Relaxed structures: InP

Hydrostatic pressure was applied to InP. The atoms and the lattice relaxed at each pressure.

InP (F-43m), at 2 GPa, relaxed in PBE (VASP):
{"group": "F-43m", "cell": {"a": 5.896}, "sites": [["In", "4a", 0, 0, 0], ["P", "4c", 0.25, 0.25, 0.25]]}

InP (F-43m), at 2 GPa, relaxed in SCAN (VASP):
{"group": "F-43m", "cell": {"a": 5.834}, "sites": [["In", "4a", 0, 0, 0], ["P", "4c", 0.25, 0.25, 0.25]]}

InP (F-43m), at 4 GPa, relaxed in PBE (VASP):
{"group": "F-43m", "cell": {"a": 5.843}, "sites": [["In", "4a", 0, 0, 0], ["P", "4c", 0.25, 0.25, 0.25]]}

InP (F-43m), at 4 GPa, relaxed in SCAN (VASP):
{"group": "F-43m", "cell": {"a": 5.787}, "sites": [["In", "4a", 0, 0, 0], ["P", "4c", 0.25, 0.25, 0.25]]}

InP (F-43m), at 8 GPa, relaxed in PBEsol (Quantum ESPRESSO):
{"group": "F-43m", "cell": {"a": 5.689}, "sites": [["In", "4a", 0, 0, 0], ["P", "4c", 0.25, 0.25, 0.25]]}

InP (F-43m), at 8 GPa, relaxed in PBE (VASP):
{"group": "F-43m", "cell": {"a": 5.753}, "sites": [["In", "4a", 0, 0, 0], ["P", "4c", 0.25, 0.25, 0.25]]}

InP (F-43m), at 8 GPa, relaxed in SCAN (VASP):
{"group": "F-43m", "cell": {"a": 5.707}, "sites": [["In", "4a", 0, 0, 0], ["P", "4c", 0.25, 0.25, 0.25]]}

InP (F-43m), at 8 GPa, relaxed in PBEsol+D3(BJ) (SIESTA):
{"group": "F-43m", "cell": {"a": 5.676}, "sites": [["In", "4a", 0, 0, 0], ["P", "4c", 0.25, 0.25, 0.25]]}
